Tetragonal Ta2Pd from first principles

This crystal was built from Ta2Ni (I4/mcm) by replacing Ni by Pd.

Method
We optimised the atoms and lattice with plane-wave r2SCAN in VASP, keeping the symmetry. We then ran the hybrid HSE06 (VASP) on the result. For comparison we relaxed it with PBEsol (GPAW) and the machine-learned potential PET-OMat-S.

Computing times, on virtual CPUs of a shared AMD EPYC server
Method | k-points | One run
r2SCAN (VASP) | 9×9×9 | not given
r2SCAN (GPAW) | 9×9×9 | 4 min on 8 CPUs
PBEsol (GPAW) | 9×9×9 | 2.3 min on 4 CPUs
rSCAN (VASP) | 9×9×9 | not given
HSE06 (VASP) | 8×8×8 | not given
PET-OMat-S | n/a | under 1 s on 1 CPU
PBEsol+DMFT (w2dynamics) | 10×10×10 | not given
One run is the wall time to compute the 6-atom cell from scratch, at fixed geometry with those k-points, plus any analysis of its bands, orbitals and charges, which differs between methods. HSE06 (VASP) takes its exact exchange from every second k-point along each axis. DMFT's k-points and times are for primitive cells, which can have fewer atoms, and one run covers its bands and all the iterations of its loop.

HSE06 tends to make a metal's bands too wide and its moments too large, so a GGA is often nearer to measurement. The density of states is a broadened average over interpolated bands, and can be 20% or more from the value at the Fermi level itself.

Properties
Formation energy (eV/atom): r2SCAN gives −0.093, PBEsol gives −0.113, PET-OMat-S gives −0.116
Volume per atom (Å³): r2SCAN gives 17.34, PBEsol gives 17.04, PET-OMat-S gives 17.53
Bulk modulus (GPa): PET-OMat-S gives 204
Density of states at E_F (states/eV per atom): r2SCAN gives 0.87, HSE06 gives 0.66, PBEsol gives 0.96
Highest phonon at Γ (cm⁻¹): PET-OMat-S gives 313

It has no band gap in r2SCAN, and the states at the Fermi level are mainly Ta d. It has none in HSE06 either. Dynamical mean-field theory (PBEsol+DMFT in w2dynamics; U = 5.1 eV and J = 0.7 eV on Pd d) describes the paramagnet at 600 K. Such results depend on U and J. The paramagnet is a Fermi liquid. It has a mass enhancement of 1.0 and no large unscreened d moment.

Stability
At 0 K, SOGGA in the program VASP finds no imaginary vibration at the zone centre.

Structure
data_Ta2Pd
_symmetry_space_group_name_H-M 'I4/mcm'
_symmetry_Int_Tables_number 140
_cell_length_a 6.397
_cell_length_b 6.397
_cell_length_c 5.085
_cell_angle_alpha 90
_cell_angle_beta 90
_cell_angle_gamma 90
loop_
_atom_site_label
_atom_site_fract_x
_atom_site_fract_y
_atom_site_fract_z
Pd1 0 0 0.25
Ta1 0.3463 0.1537 0